Relaxed structures: NiFe

Shear strain was applied to NiFe between [001] and [100]. The strain is the decrease of the right angle between them, in hundredths of a radian. Only the atoms relaxed in the strained cells.

NiFe (P4/mmm), spin-polarized, relaxed in MS1 (VASP):
{"group": "P4/mmm", "cell": {"a": 2.489, "c": 3.542}, "sites": [["Fe", "1a", 0, 0, 0], ["Ni", "1d", 0.5, 0.5, 0.5]]}

NiFe (P4/mmm), +1.2% shear strain between [001] and [100], spin-polarized, relaxed in r2SCAN (our DFT code):
{"group": "P2/m", "cell": {"a": 2.516, "b": 2.516, "c": 3.527, "beta": 90.69}, "sites": [["Fe", "1a", 0, 0, 0], ["Ni", "1h", 0.5, 0.5, 0.5]]}

NiFe (P4/mmm), +1.2% shear strain between [001] and [100], spin-polarized, relaxed in PBEsol (our DFT code):
{"group": "P2/m", "cell": {"a": 2.479, "b": 2.479, "c": 3.528, "beta": 90.69}, "sites": [["Fe", "1a", 0, 0, 0], ["Ni", "1h", 0.5, 0.5, 0.5]]}

NiFe (P4/mmm), +1.2% shear strain between [001] and [100], spin-polarized, relaxed in LDA (GPAW):
{"group": "P2/m", "cell": {"a": 2.427, "b": 2.427, "c": 3.511, "beta": 90.69}, "sites": [["Fe", "1a", 0, 0, 0], ["Ni", "1h", 0.5, 0.5, 0.5]]}

NiFe (P4/mmm), +1.2% shear strain between [001] and [100], spin-polarized, relaxed in TPSS (VASP):
{"group": "P2/m", "cell": {"a": 2.488, "b": 2.487, "c": 3.54, "beta": 90.69}, "sites": [["Fe", "1a", 0, 0, 0], ["Ni", "1h", 0.5, 0.5, 0.5]]}

NiFe (P4/mmm), +1.2% shear strain between [001] and [100], spin-polarized, relaxed in MS1 (VASP):
{"group": "P2/m", "cell": {"a": 2.489, "b": 2.489, "c": 3.542, "beta": 90.69}, "sites": [["Fe", "1a", 0, 0, 0], ["Ni", "1h", 0.5, 0.5, 0.5]]}

NiFe (P4/mmm), +1.2% shear strain between [001] and [100], spin-polarized, relaxed in HSE06 (our DFT code) (doubtful: it relaxed to a cell whose proportions differ from the given one's by over 8%):
{"group": "P2/m", "cell": {"a": 2.665, "b": 2.665, "c": 3.351, "beta": 90.69}, "sites": [["Fe", "1a", 0, 0, 0], ["Ni", "1h", 0.5, 0.5, 0.5]]}

NiFe (P4/mmm), +1.2% shear strain between [001] and [100], spin-polarized, relaxed in HISS (our DFT code) (doubtful: it relaxed to a cell whose proportions differ from the given one's by over 8%):
{"group": "P2/m", "cell": {"a": 2.681, "b": 2.681, "c": 3.323, "beta": 90.69}, "sites": [["Fe", "1a", 0, 0, 0], ["Ni", "1h", 0.5, 0.5, 0.5]]}

NiFe (P4/mmm), +2.4% shear strain between [001] and [100], spin-polarized, relaxed in r2SCAN (our DFT code):
{"group": "P2/m", "cell": {"a": 2.517, "b": 2.516, "c": 3.527, "beta": 91.38}, "sites": [["Fe", "1a", 0, 0, 0], ["Ni", "1h", 0.5, 0.5, 0.5]]}

NiFe (P4/mmm), +2.4% shear strain between [001] and [100], spin-polarized, relaxed in PBEsol (our DFT code):
{"group": "P2/m", "cell": {"a": 2.479, "b": 2.479, "c": 3.528, "beta": 91.38}, "sites": [["Fe", "1a", 0, 0, 0], ["Ni", "1h", 0.5, 0.5, 0.5]]}

NiFe (P4/mmm), +2.4% shear strain between [001] and [100], spin-polarized, relaxed in LDA (GPAW):
{"group": "P2/m", "cell": {"a": 2.427, "b": 2.427, "c": 3.512, "beta": 91.38}, "sites": [["Fe", "1a", 0, 0, 0], ["Ni", "1h", 0.5, 0.5, 0.5]]}

NiFe (P4/mmm), +2.4% shear strain between [001] and [100], spin-polarized, relaxed in TPSS (VASP):
{"group": "P2/m", "cell": {"a": 2.488, "b": 2.487, "c": 3.541, "beta": 91.38}, "sites": [["Fe", "1a", 0, 0, 0], ["Ni", "1h", 0.5, 0.5, 0.5]]}

NiFe (P4/mmm), +2.4% shear strain between [001] and [100], spin-polarized, relaxed in MS1 (VASP):
{"group": "P2/m", "cell": {"a": 2.489, "b": 2.489, "c": 3.542, "beta": 91.38}, "sites": [["Fe", "1a", 0, 0, 0], ["Ni", "1h", 0.5, 0.5, 0.5]]}

NiFe (P4/mmm), +2.4% shear strain between [001] and [100], spin-polarized, relaxed in HSE06 (our DFT code) (doubtful: it relaxed to a cell whose proportions differ from the given one's by over 8%):
{"group": "P2/m", "cell": {"a": 2.665, "b": 2.665, "c": 3.351, "beta": 91.39}, "sites": [["Fe", "1a", 0, 0, 0], ["Ni", "1h", 0.5, 0.5, 0.5]]}

NiFe (P4/mmm), +2.4% shear strain between [001] and [100], spin-polarized, relaxed in HISS (our DFT code) (doubtful: it relaxed to a cell whose proportions differ from the given one's by over 8%):
{"group": "P2/m", "cell": {"a": 2.681, "b": 2.681, "c": 3.323, "beta": 91.39}, "sites": [["Fe", "1a", 0, 0, 0], ["Ni", "1h", 0.5, 0.5, 0.5]]}

NiFe (P4/mmm), +3.6% shear strain between [001] and [100], spin-polarized, relaxed in r2SCAN (our DFT code):
{"group": "P2/m", "cell": {"a": 2.517, "b": 2.516, "c": 3.528, "beta": 92.06}, "sites": [["Fe", "1a", 0, 0, 0], ["Ni", "1h", 0.5, 0.5, 0.5]]}

NiFe (P4/mmm), +3.6% shear strain between [001] and [100], spin-polarized, relaxed in PBEsol (our DFT code):
{"group": "P2/m", "cell": {"a": 2.479, "b": 2.479, "c": 3.528, "beta": 92.06}, "sites": [["Fe", "1a", 0, 0, 0], ["Ni", "1h", 0.5, 0.5, 0.5]]}

NiFe (P4/mmm), +3.6% shear strain between [001] and [100], spin-polarized, relaxed in LDA (GPAW):
{"group": "P2/m", "cell": {"a": 2.427, "b": 2.427, "c": 3.512, "beta": 92.06}, "sites": [["Fe", "1a", 0, 0, 0], ["Ni", "1h", 0.5, 0.5, 0.5]]}

NiFe (P4/mmm), +3.6% shear strain between [001] and [100], spin-polarized, relaxed in TPSS (VASP):
{"group": "P2/m", "cell": {"a": 2.488, "b": 2.487, "c": 3.541, "beta": 92.06}, "sites": [["Fe", "1a", 0, 0, 0], ["Ni", "1h", 0.5, 0.5, 0.5]]}

NiFe (P4/mmm), +3.6% shear strain between [001] and [100], spin-polarized, relaxed in MS1 (VASP):
{"group": "P2/m", "cell": {"a": 2.489, "b": 2.489, "c": 3.543, "beta": 92.06}, "sites": [["Fe", "1a", 0, 0, 0], ["Ni", "1h", 0.5, 0.5, 0.5]]}

NiFe (P4/mmm), +3.6% shear strain between [001] and [100], spin-polarized, relaxed in HSE06 (our DFT code):
{"group": "P2/m", "cell": {"a": 2.665, "b": 2.665, "c": 3.352, "beta": 92.08}, "sites": [["Fe", "1a", 0, 0, 0], ["Ni", "1h", 0.5, 0.5, 0.5]]}

NiFe (P4/mmm), +3.6% shear strain between [001] and [100], spin-polarized, relaxed in HISS (our DFT code):
{"group": "P2/m", "cell": {"a": 2.681, "b": 2.681, "c": 3.324, "beta": 92.08}, "sites": [["Fe", "1a", 0, 0, 0], ["Ni", "1h", 0.5, 0.5, 0.5]]}
